Relaxed structures: In7GaP6As2

One point defect at a time was put into In7GaP6As2: As vacancy (next to 2 Ga and 2 In); In vacancy (site 7 of 7). The perfect cell has 32 atoms. Its lattice was held, and the atoms relaxed.

In7GaP6As2 (Pm), relaxed in r2SCAN:
{"group": "Pm", "cell": {"a": 7.229, "b": 4.173, "c": 13.834, "beta": 99.95}, "sites": [["As", "1a", 0.4398, 0, 0.3157], ["As", "1a", 0.9207, 0, 0.805], ["Ga", "1b", 0.7426, 0.5, 0.7477], ["In", "1a", 0.255, 0, 0.7492], ["In", "1a", 0.5039, 0, 0.5082], ["In", "1a", 0.7552, 0, 0.2489], ["In", "1a", 0.9979, 0, 0.9981], ["In", "1b", 0.2441, 0.5, 0.2474], ["In", "1b", 0.5031, 0.5, 0.9975], ["In", "1b", 0.9977, 0.5, 0.5026], ["P", "1a", 0.1858, 0, 0.5627], ["P", "1a", 0.6881, 0, 0.0621], ["P", "1b", 0.1878, 0.5, 0.0592], ["P", "1b", 0.4511, 0.5, 0.8087], ["P", "1b", 0.6903, 0.5, 0.573], ["P", "1b", 0.937, 0.5, 0.3141]]}

In7GaP6As2 (Pm), relaxed in PBEsol:
{"group": "Pm", "cell": {"a": 7.196, "b": 4.156, "c": 13.773, "beta": 99.96}, "sites": [["As", "1a", 0.4398, 0, 0.3157], ["As", "1a", 0.9209, 0, 0.805], ["Ga", "1b", 0.7427, 0.5, 0.7478], ["In", "1a", 0.2552, 0, 0.7492], ["In", "1a", 0.5039, 0, 0.5083], ["In", "1a", 0.7554, 0, 0.2488], ["In", "1a", 0.9981, 0, 0.9982], ["In", "1b", 0.2438, 0.5, 0.2473], ["In", "1b", 0.503, 0.5, 0.9976], ["In", "1b", 0.9976, 0.5, 0.5025], ["P", "1a", 0.1857, 0, 0.5626], ["P", "1a", 0.688, 0, 0.062], ["P", "1b", 0.1878, 0.5, 0.0592], ["P", "1b", 0.4508, 0.5, 0.8088], ["P", "1b", 0.6904, 0.5, 0.5729], ["P", "1b", 0.9369, 0.5, 0.3141]]}

In7GaP6As2 (Pm), relaxed in r2SCAN+D4:
{"group": "Pm", "cell": {"a": 7.204, "b": 4.159, "c": 13.788, "beta": 99.95}, "sites": [["As", "1b", 0.4398, 0.5, 0.3157], ["As", "1b", 0.9206, 0.5, 0.8049], ["Ga", "1a", 0.7427, 0, 0.7477], ["In", "1a", 0.2441, 0, 0.2474], ["In", "1a", 0.5031, 0, 0.9975], ["In", "1a", 0.9976, 0, 0.5026], ["In", "1b", 0.255, 0.5, 0.7493], ["In", "1b", 0.5039, 0.5, 0.5082], ["In", "1b", 0.7552, 0.5, 0.2489], ["In", "1b", 0.9979, 0.5, 0.998], ["P", "1a", 0.1878, 0, 0.0591], ["P", "1a", 0.4512, 0, 0.8087], ["P", "1a", 0.6903, 0, 0.5731], ["P", "1a", 0.937, 0, 0.3142], ["P", "1b", 0.1857, 0.5, 0.5627], ["P", "1b", 0.688, 0.5, 0.0621]]}

A neutral As vacancy (next to 2 Ga and 2 In) in In7GaP6As2 (Pm), 32-atom cell, relaxed in r2SCAN:
31
Lattice="-7.2287 4.173 -0.0053 7.2287 4.173 0.0053 2.3996 4.173 -13.6245" pbc="T T T"
In -1.092 6.193 -13.613
In 2.443 8.346 -13.571
In -1.092 10.499 -13.613
P 3.68 6.232 -12.87
P 7.506 8.346 -12.878
P 3.68 10.459 -12.87
P 0.03 8.346 -12.771
In 0.106 4.173 -10.292
In 3.589 6.247 -10.296
In 3.589 10.445 -10.296
In 0.06 8.346 -10.229
As 4.85 8.346 -9.374
P 1.22 6.264 -9.329
As -2.389 8.346 -9.324
P 1.22 10.428 -9.329
In 1.158 6.286 -6.752
In 4.773 4.173 -6.695
In 8.387 6.233 -6.747
In 4.688 8.346 -6.695
P 2.35 4.173 -5.955
P -1.262 6.247 -5.818
P 5.966 6.272 -5.813
P 2.284 8.346 -5.731
Ga -1.426 2.323 -3.488
Ga -1.426 6.022 -3.488
In 2.484 4.173 -3.429
In 2.097 8.346 -3.068
As -0.079 4.173 -2.604
P -3.559 6.233 -2.567
P 3.67 6.286 -2.561
In 0.247 8.346 -0.508

A neutral As vacancy (next to 2 Ga and 2 In) in In7GaP6As2 (Pm), 32-atom cell, relaxed in PBEsol:
31
Lattice="-7.1964 4.1556 -0.0044 7.1964 4.1556 0.0044 2.3905 4.1556 -13.5642" pbc="T T T"
In -1.092 6.165 -13.55
In 6.104 6.302 -13.546
In 2.432 8.311 -13.503
P 3.656 6.197 -12.818
P 7.477 8.311 -12.826
P 3.656 10.425 -12.818
P 0.025 8.311 -12.717
In 0.109 4.156 -10.251
In 3.571 6.22 -10.255
In 3.571 10.403 -10.255
In 0.062 8.311 -10.187
P 1.216 6.238 -9.289
As -2.376 8.311 -9.283
As 4.83 8.311 -9.335
P 1.216 10.385 -9.289
In 4.755 4.156 -6.663
In 8.354 6.205 -6.72
In 1.158 6.262 -6.724
In 4.675 8.311 -6.659
P 2.341 4.156 -5.929
P -1.249 6.224 -5.793
P 5.947 6.243 -5.788
P 2.281 8.311 -5.701
Ga -1.409 2.301 -3.461
Ga -1.409 6.01 -3.461
In 2.476 4.156 -3.411
In 2.086 8.311 -3.058
As -0.069 4.156 -2.582
P -3.55 6.203 -2.552
P 3.646 6.264 -2.547
In 0.232 8.311 -0.523

A neutral As vacancy (next to 2 Ga and 2 In) in In7GaP6As2 (Pm), 32-atom cell, relaxed in r2SCAN+D4:
31
Lattice="-7.2042 4.1587 -0.0053 7.2042 4.1587 0.0053 2.3913 4.1587 -13.5788" pbc="T T T"
In -1.092 6.172 -13.567
In 6.112 6.304 -13.562
In 2.435 8.317 -13.525
P 3.662 6.204 -12.832
P 7.482 8.317 -12.839
P 3.662 10.431 -12.832
P 0.028 8.317 -12.729
In 0.108 4.159 -10.261
In 3.575 6.223 -10.265
In 3.575 10.411 -10.265
In 0.059 8.317 -10.196
P 1.216 6.243 -9.297
As -2.38 8.317 -9.291
As 4.834 8.317 -9.344
P 1.216 10.392 -9.297
In 4.759 4.159 -6.67
In 8.358 6.212 -6.724
In 1.153 6.264 -6.729
In 4.674 8.317 -6.669
P 2.343 4.159 -5.933
P -1.256 6.227 -5.794
P 5.948 6.249 -5.789
P 2.276 8.317 -5.709
Ga -1.411 2.301 -3.466
Ga -1.411 6.016 -3.466
In 2.475 4.159 -3.413
In 2.089 8.317 -3.057
As -0.077 4.159 -2.593
P -3.547 6.211 -2.557
P 3.657 6.265 -2.552
In 0.237 8.317 -0.531

A neutral In vacancy (site 7 of 7) in In7GaP6As2 (Pm), 32-atom cell, relaxed in r2SCAN:
31
Lattice="-7.2287 4.173 -0.0053 7.2287 4.173 0.0053 2.3996 4.173 -13.6245" pbc="T T T"
In 2.437 4.216 -13.584
In 2.437 8.303 -13.584
P 7.248 8.338 -12.76
P 0.019 8.353 -12.766
P 3.63 10.432 -12.795
P 3.654 6.259 -12.702
In 0.006 4.187 -10.2
In -3.606 6.259 -10.214
In 0.006 8.332 -10.2
P 1.246 6.259 -9.366
As 4.698 8.104 -9.428
As -2.531 8.588 -9.434
P 1.199 10.432 -9.349
In 1.177 2.086 -6.778
In 4.815 4.192 -6.794
In 1.157 6.259 -6.823
In 4.815 8.327 -6.794
P 2.393 4.183 -5.965
P 2.393 8.336 -5.965
P -1.243 6.259 -5.849
P 6.009 6.259 -5.818
In -4.77 4.17 -3.423
In 2.458 4.176 -3.418
Ga -1.259 6.259 -3.441
Ga 5.976 6.259 -3.426
As -0.093 4.17 -2.643
P -3.509 6.259 -2.602
P 3.727 6.259 -2.589
As -0.093 8.349 -2.643
In -3.566 2.086 -0.006
In -3.604 6.259 -0.003

A neutral In vacancy (site 7 of 7) in In7GaP6As2 (Pm), 32-atom cell, relaxed in PBEsol:
31
Lattice="-7.1964 4.1556 -0.0044 7.1964 4.1556 0.0044 2.3905 4.1556 -13.5642" pbc="T T T"
In 2.446 4.219 -13.501
In 5.991 6.233 -13.546
In 2.446 8.248 -13.501
P 0.028 8.319 -12.698
P 7.225 8.303 -12.694
P 3.62 10.389 -12.73
P 3.658 6.233 -12.529
In -3.574 6.233 -10.154
In -0.011 4.188 -10.136
In -0.011 8.278 -10.136
P 1.314 6.233 -9.353
As 4.627 7.981 -9.435
As -2.569 8.641 -9.439
P 1.189 10.389 -9.315
In 4.79 4.18 -6.8
In 1.149 6.233 -6.815
In 8.367 6.233 -6.751
In 4.79 8.287 -6.8
P 2.383 4.168 -5.946
P 2.383 8.299 -5.946
P -1.244 6.233 -5.849
P 5.979 6.233 -5.806
In -4.747 4.154 -3.411
In 2.45 4.158 -3.406
Ga -1.253 6.233 -3.431
Ga 5.95 6.233 -3.415
As -0.089 4.15 -2.619
P -3.496 6.233 -2.579
P 3.71 6.233 -2.577
As -0.089 8.316 -2.619
In -3.543 2.078 -0.001

A neutral In vacancy (site 7 of 7) in In7GaP6As2 (Pm), 32-atom cell, relaxed in r2SCAN+D4:
31
Lattice="-7.2042 4.1587 -0.0053 7.2042 4.1587 0.0053 2.3913 4.1587 -13.5788" pbc="T T T"
In -1.204 10.397 -13.576
In 2.432 4.207 -13.533
In 2.432 8.269 -13.533
P 3.618 10.397 -12.752
P 0.02 8.325 -12.721
P 7.224 8.31 -12.715
P 3.644 6.238 -12.625
In 0.002 4.179 -10.162
In -3.591 6.238 -10.177
In 0.002 8.297 -10.162
As 4.669 8.055 -9.41
As -2.535 8.58 -9.416
P 1.268 6.238 -9.346
P 1.193 10.397 -9.319
In 1.172 2.079 -6.757
In 4.797 4.179 -6.78
In 1.153 6.238 -6.807
In 4.797 8.297 -6.78
P 2.385 4.169 -5.946
P 2.385 8.307 -5.946
P -1.24 6.238 -5.835
P 5.987 6.238 -5.801
In -4.755 4.156 -3.411
In 2.45 4.161 -3.406
Ga -1.254 6.238 -3.429
Ga 5.956 6.238 -3.415
As -0.093 4.155 -2.631
P -3.497 6.238 -2.59
P 3.715 6.238 -2.581
As -0.093 8.321 -2.631
In -3.552 2.079 -0.007
